Relaxed structures: PtMn

A uniaxial stress strained PtMn along [001]. Positive strain is tensile. The atoms and the rest of the lattice relaxed, so that the only stress is the imposed one.

PtMn (P4/mmm), spin-polarized, relaxed in r2SCAN+rVV10 (VASP) (doubtful: the run may have ended in a false, metastable or unconverged electronic or spin state):
{"group": "P4/mmm", "cell": {"a": 2.833, "c": 3.651}, "sites": [["Mn", "1a", 0, 0, 0], ["Pt", "1d", 0.5, 0.5, 0.5]]}

PtMn (P4/mmm), -1.6% uniaxial strain along [001], spin-polarized, relaxed in r2SCAN (our DFT code) (doubtful: the run may have ended in a false, metastable or unconverged electronic or spin state):
{"group": "P4/mmm", "cell": {"a": 2.861, "c": 3.602}, "sites": [["Mn", "1a", 0, 0, 0], ["Pt", "1d", 0.5, 0.5, 0.5]]}

PtMn (P4/mmm), -1.6% uniaxial strain along [001], spin-polarized, relaxed in PBEsol (our DFT code) (doubtful: the run may have ended in a false, metastable or unconverged electronic or spin state):
{"group": "P4/mmm", "cell": {"a": 2.76, "c": 3.638}, "sites": [["Mn", "1a", 0, 0, 0], ["Pt", "1d", 0.5, 0.5, 0.5]]}

PtMn (P4/mmm), -1.6% uniaxial strain along [001], spin-polarized, relaxed in r2SCAN+rVV10 (VASP) (doubtful: the run may have ended in a false, metastable or unconverged electronic or spin state):
{"group": "P4/mmm", "cell": {"a": 2.854, "c": 3.586}, "sites": [["Mn", "1a", 0, 0, 0], ["Pt", "1d", 0.5, 0.5, 0.5]]}

PtMn (P4/mmm), -1.6% uniaxial strain along [001], spin-polarized, relaxed in HSE06 (our DFT code) (doubtful: the run may have ended in a false, metastable or unconverged electronic or spin state):
{"group": "P4/mmm", "cell": {"a": 2.911, "c": 3.592}, "sites": [["Mn", "1a", 0, 0, 0], ["Pt", "1d", 0.5, 0.5, 0.5]]}

PtMn (P4/mmm), -0.8% uniaxial strain along [001], spin-polarized, relaxed in r2SCAN (our DFT code) (doubtful: the run may have ended in a false, metastable or unconverged electronic or spin state):
{"group": "P4/mmm", "cell": {"a": 2.85, "c": 3.631}, "sites": [["Mn", "1a", 0, 0, 0], ["Pt", "1d", 0.5, 0.5, 0.5]]}

PtMn (P4/mmm), -0.8% uniaxial strain along [001], spin-polarized, relaxed in PBEsol (our DFT code) (doubtful: the run may have ended in a false, metastable or unconverged electronic or spin state):
{"group": "P4/mmm", "cell": {"a": 2.751, "c": 3.668}, "sites": [["Mn", "1a", 0, 0, 0], ["Pt", "1d", 0.5, 0.5, 0.5]]}

PtMn (P4/mmm), -0.8% uniaxial strain along [001], spin-polarized, relaxed in r2SCAN+rVV10 (VASP) (doubtful: the run may have ended in a false, metastable or unconverged electronic or spin state):
{"group": "P4/mmm", "cell": {"a": 2.843, "c": 3.615}, "sites": [["Mn", "1a", 0, 0, 0], ["Pt", "1d", 0.5, 0.5, 0.5]]}

PtMn (P4/mmm), -0.8% uniaxial strain along [001], spin-polarized, relaxed in HSE06 (our DFT code) (doubtful: the run may have ended in a false, metastable or unconverged electronic or spin state):
{"group": "P4/mmm", "cell": {"a": 2.9, "c": 3.622}, "sites": [["Mn", "1a", 0, 0, 0], ["Pt", "1d", 0.5, 0.5, 0.5]]}

PtMn (P4/mmm), +0.8% uniaxial strain along [001], spin-polarized, relaxed in r2SCAN (our DFT code) (doubtful: the run may have ended in a false, metastable or unconverged electronic or spin state):
{"group": "P4/mmm", "cell": {"a": 2.832, "c": 3.69}, "sites": [["Mn", "1a", 0, 0, 0], ["Pt", "1d", 0.5, 0.5, 0.5]]}

PtMn (P4/mmm), +0.8% uniaxial strain along [001], spin-polarized, relaxed in PBEsol (our DFT code) (doubtful: the run may have ended in a false, metastable or unconverged electronic or spin state):
{"group": "P4/mmm", "cell": {"a": 2.733, "c": 3.727}, "sites": [["Mn", "1a", 0, 0, 0], ["Pt", "1d", 0.5, 0.5, 0.5]]}

PtMn (P4/mmm), +0.8% uniaxial strain along [001], spin-polarized, relaxed in r2SCAN+rVV10 (VASP) (doubtful: the run may have ended in a false, metastable or unconverged electronic or spin state):
{"group": "P4/mmm", "cell": {"a": 2.824, "c": 3.674}, "sites": [["Mn", "1a", 0, 0, 0], ["Pt", "1d", 0.5, 0.5, 0.5]]}

PtMn (P4/mmm), +0.8% uniaxial strain along [001], spin-polarized, relaxed in HSE06 (our DFT code) (doubtful: the run may have ended in a false, metastable or unconverged electronic or spin state):
{"group": "P4/mmm", "cell": {"a": 2.882, "c": 3.68}, "sites": [["Mn", "1a", 0, 0, 0], ["Pt", "1d", 0.5, 0.5, 0.5]]}

PtMn (P4/mmm), +1.6% uniaxial strain along [001], spin-polarized, relaxed in r2SCAN (our DFT code) (doubtful: the run may have ended in a false, metastable or unconverged electronic or spin state):
{"group": "P4/mmm", "cell": {"a": 2.823, "c": 3.719}, "sites": [["Mn", "1a", 0, 0, 0], ["Pt", "1d", 0.5, 0.5, 0.5]]}

PtMn (P4/mmm), +1.6% uniaxial strain along [001], spin-polarized, relaxed in PBEsol (our DFT code) (doubtful: the run may have ended in a false, metastable or unconverged electronic or spin state):
{"group": "P4/mmm", "cell": {"a": 2.726, "c": 3.757}, "sites": [["Mn", "1a", 0, 0, 0], ["Pt", "1d", 0.5, 0.5, 0.5]]}

PtMn (P4/mmm), +1.6% uniaxial strain along [001], spin-polarized, relaxed in r2SCAN+rVV10 (VASP) (doubtful: the run may have ended in a false, metastable or unconverged electronic or spin state):
{"group": "P4/mmm", "cell": {"a": 2.815, "c": 3.703}, "sites": [["Mn", "1a", 0, 0, 0], ["Pt", "1d", 0.5, 0.5, 0.5]]}

PtMn (P4/mmm), +1.6% uniaxial strain along [001], spin-polarized, relaxed in HSE06 (our DFT code) (doubtful: the run may have ended in a false, metastable or unconverged electronic or spin state):
{"group": "P4/mmm", "cell": {"a": 2.873, "c": 3.709}, "sites": [["Mn", "1a", 0, 0, 0], ["Pt", "1d", 0.5, 0.5, 0.5]]}

PtMn (P4/mmm), +1.6% uniaxial strain along [001], other dimensions held, spin-polarized, relaxed in r2SCAN (our DFT code) (doubtful: the run may have ended in a false, metastable or unconverged electronic or spin state):
{"group": "P4/mmm", "cell": {"a": 2.841, "c": 3.719}, "sites": [["Mn", "1a", 0, 0, 0], ["Pt", "1d", 0.5, 0.5, 0.5]]}

PtMn (P4/mmm), +1.6% uniaxial strain along [001], other dimensions held, spin-polarized, relaxed in PBEsol (our DFT code) (doubtful: the run may have ended in a false, metastable or unconverged electronic or spin state):
{"group": "P4/mmm", "cell": {"a": 2.742, "c": 3.757}, "sites": [["Mn", "1a", 0, 0, 0], ["Pt", "1d", 0.5, 0.5, 0.5]]}

PtMn (P4/mmm), +1.6% uniaxial strain along [001], other dimensions held, spin-polarized, relaxed in r2SCAN+rVV10 (VASP) (doubtful: the run may have ended in a false, metastable or unconverged electronic or spin state):
{"group": "P4/mmm", "cell": {"a": 2.834, "c": 3.703}, "sites": [["Mn", "1a", 0, 0, 0], ["Pt", "1d", 0.5, 0.5, 0.5]]}

PtMn (P4/mmm), +1.6% uniaxial strain along [001], other dimensions held, spin-polarized, relaxed in HSE06 (our DFT code) (doubtful: the run may have ended in a false, metastable or unconverged electronic or spin state):
{"group": "P4/mmm", "cell": {"a": 2.891, "c": 3.709}, "sites": [["Mn", "1a", 0, 0, 0], ["Pt", "1d", 0.5, 0.5, 0.5]]}
